Relaxed structures: BiIn3Se6

In BiIn3Se6, one In atom in 12 (site 2 of 3) was replaced by Sn or Pb. All runs used one cell of 40 atoms, in which the atoms and the lattice relaxed.

Sn substituting for In (site 2 of 3) in BiIn3Se6 (P21/m), 1 in 12, spin-polarized, relaxed in r2SCAN:
40
Lattice="0 -8.1605 0 5.7619 0 9.7332 -7.8118 -4.0803 10.8141" pbc="T T T"
Bi -0.192 -5.1 1.854
Bi -0.15 -1.02 1.871
Se 1.323 -7.272 4.171
Se 1.323 -2.928 4.171
Se -2.317 -9.181 5.705
Se -2.3 -5.1 5.72
Sn 1.69 -5.1 6.028
In 1.954 -1.02 6.143
In -3.548 -7.141 6.897
In -3.548 -3.059 6.897
Se 1.158 -7.203 7.768
Se 1.158 -2.997 7.768
Se -5.695 -9.181 8.217
Se -5.678 -5.1 8.247
Se 4.239 -5.1 9.21
Se 4.239 -1.02 9.205
Se -2.617 -7.155 9.365
Se -2.617 -3.046 9.365
In 2.059 -7.164 10.241
In 2.059 -3.037 10.241
In -4.099 -9.181 10.337
In -4.052 -5.1 10.329
Se 0.577 -9.181 11.215
Se 0.6 -5.1 11.167
Se -6.249 -11.213 11.318
Se -6.249 -7.148 11.318
Se 3.681 -7.141 12.32
Se 3.681 -3.059 12.32
Se -3.18 -9.181 12.828
Se -3.135 -5.1 12.796
In 1.395 -9.181 13.7
In 1.441 -5.1 13.66
In -3.908 -11.237 14.421
In -3.908 -7.124 14.421
Se 0.179 -7.122 14.842
Se 0.179 -3.079 14.842
Se -3.307 -5.1 16.303
Se -3.478 -9.181 16.353
Bi -1.854 -11.226 18.685
Bi -1.854 -7.135 18.685

Sn substituting for In (site 2 of 3) in BiIn3Se6 (P21/m), 1 in 12, spin-polarized, relaxed in PBEsol:
40
Lattice="0 -8.0639 0 5.518 0 9.6511 -7.5033 -4.0319 10.736" pbc="T T T"
Bi -0.147 -5.04 1.876
Bi -0.117 -1.008 1.876
Se 1.217 -7.184 4.076
Se 1.217 -2.896 4.076
Se -2.115 -9.072 5.644
Se -2.085 -5.04 5.665
Sn 1.495 -5.04 5.964
In 1.79 -1.008 6.087
In -3.343 -7.057 6.866
In -3.343 -3.023 6.866
Se 0.934 -7.118 7.672
Se 0.934 -2.962 7.672
Se -5.438 -9.072 8.115
Se -5.417 -5.04 8.155
Se 3.98 -5.04 9.147
Se 3.963 -1.008 9.127
Se -2.394 -7.071 9.326
Se -2.394 -3.008 9.326
In 1.914 -7.076 10.127
In 1.914 -3.004 10.127
In -3.9 -9.072 10.288
In -3.852 -5.04 10.286
Se 0.435 -5.04 11.048
Se 0.419 -9.072 11.105
Se -5.955 -11.079 11.221
Se -5.955 -7.065 11.221
Se 3.463 -7.053 12.266
Se 3.463 -3.027 12.266
Se -2.879 -5.04 12.74
Se -2.914 -9.072 12.766
In 1.391 -5.04 13.516
In 1.334 -9.072 13.568
In -3.697 -11.097 14.323
In -3.697 -7.047 14.323
Se 0.127 -7.03 14.753
Se 0.127 -3.049 14.753
Se -3.155 -5.04 16.234
Se -3.333 -9.072 16.295
Bi -1.847 -11.089 18.491
Bi -1.847 -7.054 18.491

Pb substituting for In (site 2 of 3) in BiIn3Se6 (P21/m), 1 in 12, spin-polarized, relaxed in r2SCAN:
40
Lattice="0 -8.1804 0 5.7519 0 9.7319 -7.8317 -4.0902 10.8334" pbc="T T T"
Bi -0.229 -5.113 1.827
Bi -0.157 -1.023 1.842
Se 1.307 -7.322 4.136
Se 1.307 -2.903 4.136
Se -2.239 -9.203 5.726
Se -2.193 -5.113 5.749
Pb 1.634 -5.113 6.081
In 1.923 -1.023 6.123
In -3.454 -7.151 6.9
In -3.454 -3.074 6.9
Se 1.033 -7.322 7.817
Se 1.033 -2.903 7.817
Se -5.732 -9.203 8.248
Se -5.724 -5.113 8.268
Se 4.18 -5.113 9.186
Se 4.194 -1.023 9.2
Se -2.638 -7.152 9.392
Se -2.638 -3.073 9.392
In 2.011 -7.194 10.249
In 2.011 -3.032 10.249
In -4.101 -9.203 10.321
In -4.11 -5.113 10.357
Se 0.577 -5.113 11.178
Se -6.308 -11.25 11.335
Se 0.548 -9.203 11.274
Se -6.308 -7.156 11.335
Se 3.642 -7.149 12.319
Se 3.642 -3.076 12.319
Se -3.246 -9.203 12.811
Se -3.172 -5.113 12.82
In 1.55 -5.113 13.639
In 1.442 -9.203 13.731
In -3.944 -11.255 14.437
In -3.944 -7.151 14.437
Se 0.266 -7.115 14.872
Se 0.266 -3.11 14.872
Se -3.423 -9.203 16.306
Se -3.354 -5.113 16.332
Bi -1.897 -11.257 18.685
Bi -1.897 -7.149 18.685

Pb substituting for In (site 2 of 3) in BiIn3Se6 (P21/m), 1 in 12, spin-polarized, relaxed in PBEsol:
40
Lattice="0 -8.0781 0 5.5326 0 9.6407 -7.5551 -4.0391 10.7449" pbc="T T T"
Bi -0.166 -5.049 1.855
Bi -0.124 -1.01 1.851
Se 1.22 -7.22 4.039
Se 1.22 -2.878 4.039
Se -2.084 -9.088 5.661
Se -2.047 -5.049 5.683
Pb 1.448 -5.049 6.031
In 1.783 -1.01 6.054
In -3.309 -7.066 6.87
In -3.309 -3.032 6.87
Se 0.833 -7.246 7.722
Se 0.833 -2.852 7.722
Se -5.488 -9.088 8.12
Se -5.479 -5.049 8.16
Se 3.961 -5.049 9.117
Se 3.966 -1.01 9.106
Se -2.443 -7.07 9.348
Se -2.443 -3.028 9.348
In 1.905 -7.101 10.123
In 1.905 -2.996 10.123
In -3.947 -9.088 10.274
In -3.928 -5.049 10.301
Se 0.441 -5.049 11.046
Se 0.421 -9.088 11.146
Se -6.025 -11.098 11.221
Se -6.025 -7.077 11.221
Se 3.467 -7.063 12.252
Se 3.467 -3.034 12.252
Se -2.976 -9.088 12.742
Se -2.929 -5.049 12.748
In 1.449 -5.049 13.496
In 1.371 -9.088 13.584
In -3.749 -11.106 14.321
In -3.749 -7.069 14.321
Se 0.182 -7.029 14.764
Se 0.182 -3.069 14.764
Se -3.306 -9.088 16.246
Se -3.21 -5.049 16.241
Bi -1.884 -11.108 18.466
Bi -1.884 -7.068 18.466
